Computed properties of Zr6PtBiSb (P-6)

This crystal was modelled from Zr6PtSb2 (P-62m) by replacing 50% of the Sb by Bi in an ordered pattern.

How was it computed?
Structure relaxed by r2SCAN in our DFT code. Relaxed separately: the hybrid HSE06 (our DFT code), PBEsol (our DFT code) and the machine-learned potential SevenNet-l3i5.

Computing times, on virtual CPUs of a shared AMD EPYC server
Method | k-points | One run
r2SCAN (our DFT code) | 5×5×8 | 56 s on 1 CPU
PBEsol (our DFT code) | 5×5×8 | 30 s on 1 CPU
LAK (VASP) | 5×5×8 | not given
OFR2 (VASP) | 5×5×8 | not given
HSE06 (our DFT code) | 5×5×8 | 52 s on 6 CPUs
SevenNet-l3i5 | n/a | under 1 s on 1 CPU
One run is the wall time to compute the 9-atom cell from scratch, at fixed geometry with those k-points, plus any analysis of its bands, orbitals and charges, which differs between methods.

HSE06 tends to make a metal's bands too wide and its moments too large, so a GGA is often nearer to measurement. The density of states is a broadened average over interpolated bands, and can be 20% or more from the value at the Fermi level itself.

Where are the atoms?
data_Zr6PtBiSb
_symmetry_space_group_name_H-M 'P-6'
_symmetry_Int_Tables_number 174
_cell_length_a 7.902
_cell_length_b 7.902
_cell_length_c 3.729
_cell_angle_alpha 90
_cell_angle_beta 90
_cell_angle_gamma 120
loop_
_atom_site_label
_atom_site_fract_x
_atom_site_fract_y
_atom_site_fract_z
Zr1 0.0079 0.601 0
Zr2 0.0024 0.2495 0.5
Bi1 0.6667 0.3333 0.5
Sb1 0.3333 0.6667 0.5
Pt1 0 0 0

What does the calculation predict?
Formation energy (eV/atom): r2SCAN gives −0.722, HSE06 gives −0.761, PBEsol gives −0.676, SevenNet-l3i5 gives −0.623
Volume per atom (Å³): r2SCAN gives 22.41, HSE06 gives 22.16, PBEsol gives 21.72, SevenNet-l3i5 gives 22.64
Bulk modulus (GPa): HSE06 gives 123, PBEsol gives 124, SevenNet-l3i5 gives 109
Density of states within 0.4 eV of E_F (states/eV per atom): r2SCAN gives 0.67, HSE06 gives 0.50, PBEsol gives 0.74
Shear modulus (GPa): HSE06 gives 68, PBEsol gives 63, SevenNet-l3i5 gives 27
Debye temperature from elasticity (K): HSE06 gives 326, PBEsol gives 312, SevenNet-l3i5 gives 210

It has no band gap in r2SCAN, and the states at the Fermi level are mainly Zr d. It has none in HSE06 either.

What is known of its stability?
At 0 K, r2SCAN finds no imaginary vibration at the zone centre.